Relaxed structures: MnPd2Li

In MnPd2Li, every Pd atom was replaced by Ni, Ru or Pt. Each began in the structure of MnPd2Li, and the atoms and the lattice relaxed within its symmetry.

MnPd2Li (Fm-3m), spin-polarized, relaxed in MS-B86bl (VASP):
{"group": "Fm-3m", "cell": {"a": 6.085}, "sites": [["Li", "4b", 0, 0, 0.5], ["Mn", "4a", 0, 0, 0], ["Pd", "8c", 0.25, 0.25, 0.25]]}

MnNi2Li (Fm-3m), spin-polarized, relaxed in r2SCAN (GPAW):
{"group": "Fm-3m", "cell": {"a": 5.685}, "sites": [["Li", "4b", 0, 0, 0.5], ["Mn", "4a", 0, 0, 0], ["Ni", "8c", 0.25, 0.25, 0.25]]}

MnNi2Li (Fm-3m), spin-polarized, relaxed in MS-B86bl (VASP):
{"group": "Fm-3m", "cell": {"a": 5.672}, "sites": [["Li", "4b", 0, 0, 0.5], ["Mn", "4a", 0, 0, 0], ["Ni", "8c", 0.25, 0.25, 0.25]]}

MnRu2Li (Fm-3m), spin-polarized, not the ground state, relaxed in r2SCAN (GPAW) (doubtful):
{"group": "Fm-3m", "cell": {"a": 5.887}, "sites": [["Li", "4b", 0, 0, 0.5], ["Mn", "4a", 0, 0, 0], ["Ru", "8c", 0.25, 0.25, 0.25]]}

MnRu2Li (Fm-3m), spin-polarized, not the ground state, relaxed in MS-B86bl (VASP) (doubtful):
{"group": "Fm-3m", "cell": {"a": 5.819}, "sites": [["Li", "4b", 0, 0, 0.5], ["Mn", "4a", 0, 0, 0], ["Ru", "8c", 0.25, 0.25, 0.25]]}

MnPt2Li (Fm-3m), spin-polarized, not the ground state, relaxed in PBEsol (VASP):
{"group": "Fm-3m", "cell": {"a": 5.982}, "sites": [["Li", "4b", 0, 0, 0.5], ["Mn", "4a", 0, 0, 0], ["Pt", "8c", 0.25, 0.25, 0.25]]}

MnPt2Li (Fm-3m), spin-polarized, not the ground state, relaxed in r2SCAN (GPAW):
{"group": "Fm-3m", "cell": {"a": 6.082}, "sites": [["Li", "4b", 0, 0, 0.5], ["Mn", "4a", 0, 0, 0], ["Pt", "8c", 0.25, 0.25, 0.25]]}

MnPt2Li (Fm-3m), spin-polarized, not the ground state, relaxed in MS-B86bl (VASP):
{"group": "Fm-3m", "cell": {"a": 6.024}, "sites": [["Li", "4b", 0, 0, 0.5], ["Mn", "4a", 0, 0, 0], ["Pt", "8c", 0.25, 0.25, 0.25]]}

MnNi2Li (Fm-3m), held on the lattice of MnPd2Li, spin-polarized, relaxed in PBEsol (VASP):
{"group": "Fm-3m", "cell": {"a": 6.012}, "sites": [["Li", "4b", 0, 0, 0.5], ["Mn", "4a", 0, 0, 0], ["Ni", "8c", 0.25, 0.25, 0.25]]}

MnNi2Li (Fm-3m), held on the lattice of MnPd2Li, spin-polarized, relaxed in r2SCAN (GPAW):
{"group": "Fm-3m", "cell": {"a": 6.112}, "sites": [["Li", "4b", 0, 0, 0.5], ["Mn", "4a", 0, 0, 0], ["Ni", "8c", 0.25, 0.25, 0.25]]}

MnNi2Li (Fm-3m), held on the lattice of MnPd2Li, spin-polarized, relaxed in MS-B86bl (VASP):
{"group": "Fm-3m", "cell": {"a": 6.085}, "sites": [["Li", "4b", 0, 0, 0.5], ["Mn", "4a", 0, 0, 0], ["Ni", "8c", 0.25, 0.25, 0.25]]}
